Relaxed structures: Y2NF2Br

Hydrostatic pressure was applied to Y2NF2Br. The atoms and the lattice relaxed at each pressure.

Y2NF2Br (P-6m2), unstable to distortion according to a learned potential, relaxed in LDA (Quantum ESPRESSO):
{"group": "P-6m2", "cell": {"a": 3.887, "c": 15.43}, "sites": [["Br", "2h", "1/3", "2/3", 0.1794], ["F", "1a", 0, 0, 0], ["F", "1b", 0, 0, 0.5], ["F", "1d", "1/3", "2/3", 0.5], ["F", "1e", "2/3", "1/3", 0], ["N", "2i", "2/3", "1/3", 0.3509], ["Y", "1c", "1/3", "2/3", 0], ["Y", "1f", "2/3", "1/3", 0.5], ["Y", "2g", 0, 0, 0.3177]]}

Y2NF2Br (P-6m2), at 1.5 GPa, relaxed in LDA (Quantum ESPRESSO):
{"group": "P-6m2", "cell": {"a": 3.873, "c": 15.298}, "sites": [["Br", "2h", "1/3", "2/3", 0.1798], ["F", "1a", 0, 0, 0], ["F", "1b", 0, 0, 0.5], ["F", "1d", "1/3", "2/3", 0.5], ["F", "1e", "2/3", "1/3", 0], ["N", "2i", "2/3", "1/3", 0.3502], ["Y", "1c", "1/3", "2/3", 0], ["Y", "1f", "2/3", "1/3", 0.5], ["Y", "2g", 0, 0, 0.3171]]}

Y2NF2Br (P-6m2), at 3 GPa, relaxed in LDA (Quantum ESPRESSO):
{"group": "P-6m2", "cell": {"a": 3.861, "c": 15.176}, "sites": [["Br", "2h", "1/3", "2/3", 0.1801], ["F", "1a", 0, 0, 0], ["F", "1b", 0, 0, 0.5], ["F", "1d", "1/3", "2/3", 0.5], ["F", "1e", "2/3", "1/3", 0], ["N", "2i", "2/3", "1/3", 0.3497], ["Y", "1c", "1/3", "2/3", 0], ["Y", "1f", "2/3", "1/3", 0.5], ["Y", "2g", 0, 0, 0.3166]]}

Y2NF2Br (P-6m2), at 4.5 GPa, relaxed in LDA (Quantum ESPRESSO):
{"group": "P-6m2", "cell": {"a": 3.85, "c": 15.063}, "sites": [["Br", "2h", "1/3", "2/3", 0.1804], ["F", "1a", 0, 0, 0], ["F", "1b", 0, 0, 0.5], ["F", "1d", "1/3", "2/3", 0.5], ["F", "1e", "2/3", "1/3", 0], ["N", "2i", "2/3", "1/3", 0.3492], ["Y", "1c", "1/3", "2/3", 0], ["Y", "1f", "2/3", "1/3", 0.5], ["Y", "2g", 0, 0, 0.3162]]}
